Relaxed structures: Hf2Zr2SSe7

In Hf2Zr2SSe7, one Se atom in 28 (site 2 of 7) was replaced by As or Te. All runs used one cell of 48 atoms, in which the atoms and the lattice relaxed.

Hf2Zr2SSe7 (P3m1), relaxed in r2SCAN+D3(BJ):
{"group": "P3m1", "cell": {"a": 3.755, "c": 24.599}, "sites": [["Hf", "1b", "1/3", "2/3", 0.2472], ["Hf", "1b", "1/3", "2/3", 0.4996], ["S", "1a", 0, 0, 0.0606], ["Se", "1a", 0, 0, 0.3104], ["Se", "1a", 0, 0, 0.5628], ["Se", "1a", 0, 0, 0.8159], ["Se", "1c", "2/3", "1/3", 0.1839], ["Se", "1c", "2/3", "1/3", 0.4363], ["Se", "1c", "2/3", "1/3", 0.6874], ["Se", "1c", "2/3", "1/3", 0.9395], ["Zr", "1b", "1/3", "2/3", 0.0048], ["Zr", "1b", "1/3", "2/3", 0.7517]]}

Hf2Zr2SSe7 (P3m1), relaxed in rVV10:
{"group": "P3m1", "cell": {"a": 3.794, "c": 24.575}, "sites": [["Hf", "1b", "1/3", "2/3", 0.2471], ["Hf", "1b", "1/3", "2/3", 0.4994], ["S", "1a", 0, 0, 0.0615], ["Se", "1a", 0, 0, 0.3117], ["Se", "1a", 0, 0, 0.564], ["Se", "1a", 0, 0, 0.8172], ["Se", "1c", "2/3", "1/3", 0.1826], ["Se", "1c", "2/3", "1/3", 0.4348], ["Se", "1c", "2/3", "1/3", 0.6862], ["Se", "1c", "2/3", "1/3", 0.9385], ["Zr", "1b", "1/3", "2/3", 0.0053], ["Zr", "1b", "1/3", "2/3", 0.7517]]}

As substituting for Se (site 2 of 7) in Hf2Zr2SSe7 (P3m1), 1 in 28, relaxed in r2SCAN+D3(BJ):
{"group": "P3m1", "cell": {"a": 7.509, "c": 24.333}, "sites": [["As", "1a", 0, 0, 0.0627], ["Hf", "1b", "1/3", "2/3", 0.5001], ["Hf", "1b", "1/3", "2/3", 0.7541], ["Hf", "3d", 0.3333, 0.1667, 0.754], ["Hf", "3d", 0.3333, 0.1667, 0.5], ["S", "1c", "2/3", "1/3", 0.94], ["S", "3d", 0.1674, 0.3348, 0.9394], ["Se", "1a", 0, 0, 0.312], ["Se", "1a", 0, 0, 0.5638], ["Se", "1a", 0, 0, 0.8176], ["Se", "1c", "2/3", "1/3", 0.1824], ["Se", "1c", "2/3", "1/3", 0.436], ["Se", "1c", "2/3", "1/3", 0.69], ["Se", "3d", 0.0013, 0.5007, 0.0623], ["Se", "3d", 0.0018, 0.5009, 0.3114], ["Se", "3d", 0.1654, 0.3308, 0.1815], ["Se", "3d", 0.1667, 0.3335, 0.4361], ["Se", "3d", 0.1668, 0.3335, 0.69], ["Se", "3d", 0.5001, 0.0001, 0.5639], ["Se", "3d", 0.5001, 0.0001, 0.8178], ["Zr", "1b", "1/3", "2/3", 0.2456], ["Zr", "1b", "1/3", "2/3", 0.9965], ["Zr", "3d", 0.3304, 0.1652, 0.9964], ["Zr", "3d", 0.3334, 0.1667, 0.2469]]}

As substituting for Se (site 2 of 7) in Hf2Zr2SSe7 (P3m1), 1 in 28, relaxed in rVV10:
{"group": "P3m1", "cell": {"a": 7.589, "c": 24.369}, "sites": [["As", "1a", 0, 0, 0.0635], ["Hf", "1b", "1/3", "2/3", 0.5004], ["Hf", "1b", "1/3", "2/3", 0.7539], ["Hf", "3d", 0.3333, 0.1667, 0.7538], ["Hf", "3d", 0.3333, 0.1667, 0.5003], ["S", "1c", "2/3", "1/3", 0.939], ["S", "3d", 0.1676, 0.3351, 0.9384], ["Se", "1a", 0, 0, 0.3135], ["Se", "1a", 0, 0, 0.5653], ["Se", "1a", 0, 0, 0.8186], ["Se", "1c", "2/3", "1/3", 0.1816], ["Se", "1c", "2/3", "1/3", 0.4351], ["Se", "1c", "2/3", "1/3", 0.6885], ["Se", "3d", 0.0011, 0.5006, 0.0629], ["Se", "3d", 0.002, 0.501, 0.3129], ["Se", "3d", 0.1652, 0.3304, 0.1807], ["Se", "3d", 0.1667, 0.3335, 0.4352], ["Se", "3d", 0.1668, 0.3335, 0.6886], ["Se", "3d", 0.5001, 0.0002, 0.8188], ["Se", "3d", 0.5001, 0.0002, 0.5654], ["Zr", "1b", "1/3", "2/3", 0.2458], ["Zr", "1b", "1/3", "2/3", 0.9959], ["Zr", "3d", 0.33, 0.165, 0.9956], ["Zr", "3d", 0.3334, 0.1667, 0.2473]]}

Te substituting for Se (site 2 of 7) in Hf2Zr2SSe7 (P3m1), 1 in 28, relaxed in r2SCAN+D3(BJ):
{"group": "P3m1", "cell": {"a": 7.522, "c": 24.714}, "sites": [["Hf", "1b", "1/3", "2/3", 0.501], ["Hf", "1b", "1/3", "2/3", 0.7518], ["Hf", "3d", 0.3333, 0.1667, 0.7519], ["Hf", "3d", 0.3333, 0.1667, 0.501], ["S", "1c", "2/3", "1/3", 0.9365], ["S", "3d", 0.1661, 0.3321, 0.9376], ["Se", "1a", 0, 0, 0.314], ["Se", "1a", 0, 0, 0.5639], ["Se", "1a", 0, 0, 0.8146], ["Se", "1c", "2/3", "1/3", 0.1862], ["Se", "1c", "2/3", "1/3", 0.4382], ["Se", "1c", "2/3", "1/3", 0.689], ["Se", "3d", 0.0001, 0.5, 0.8147], ["Se", "3d", 0.0001, 0.5, 0.5638], ["Se", "3d", 0.0004, 0.5002, 0.0576], ["Se", "3d", 0.1666, 0.3333, 0.4382], ["Se", "3d", 0.1667, 0.3334, 0.689], ["Se", "3d", 0.1674, 0.3348, 0.1868], ["Se", "3d", 0.5005, 0.0009, 0.3144], ["Te", "1a", 0, 0, 0.0686], ["Zr", "1b", "1/3", "2/3", 0.2511], ["Zr", "1b", "1/3", "2/3", 0.9932], ["Zr", "3d", 0.3335, 0.1668, 0.2503], ["Zr", "3d", 0.3369, 0.1685, 0.992]]}

Te substituting for Se (site 2 of 7) in Hf2Zr2SSe7 (P3m1), 1 in 28, relaxed in rVV10:
{"group": "P3m1", "cell": {"a": 7.601, "c": 24.704}, "sites": [["Hf", "1b", "1/3", "2/3", 0.5011], ["Hf", "1b", "1/3", "2/3", 0.7519], ["Hf", "3d", 0.3333, 0.1667, 0.7519], ["Hf", "3d", 0.3333, 0.1667, 0.5012], ["S", "1c", "2/3", "1/3", 0.9355], ["S", "3d", 0.1661, 0.3323, 0.9368], ["Se", "1a", 0, 0, 0.315], ["Se", "1a", 0, 0, 0.5653], ["Se", "1a", 0, 0, 0.816], ["Se", "1c", "2/3", "1/3", 0.1847], ["Se", "1c", "2/3", "1/3", 0.4371], ["Se", "1c", "2/3", "1/3", 0.6877], ["Se", "3d", 0.0001, 0.5, 0.816], ["Se", "3d", 0.0001, 0.5, 0.5653], ["Se", "3d", 0.0002, 0.5001, 0.0587], ["Se", "3d", 0.1666, 0.3332, 0.437], ["Se", "3d", 0.1667, 0.3334, 0.6878], ["Se", "3d", 0.1676, 0.3351, 0.1855], ["Se", "3d", 0.5006, 0.0011, 0.3156], ["Te", "1a", 0, 0, 0.0694], ["Zr", "1b", "1/3", "2/3", 0.2511], ["Zr", "1b", "1/3", "2/3", 0.9931], ["Zr", "3d", 0.3336, 0.1668, 0.2502], ["Zr", "3d", 0.3369, 0.1685, 0.9914]]}
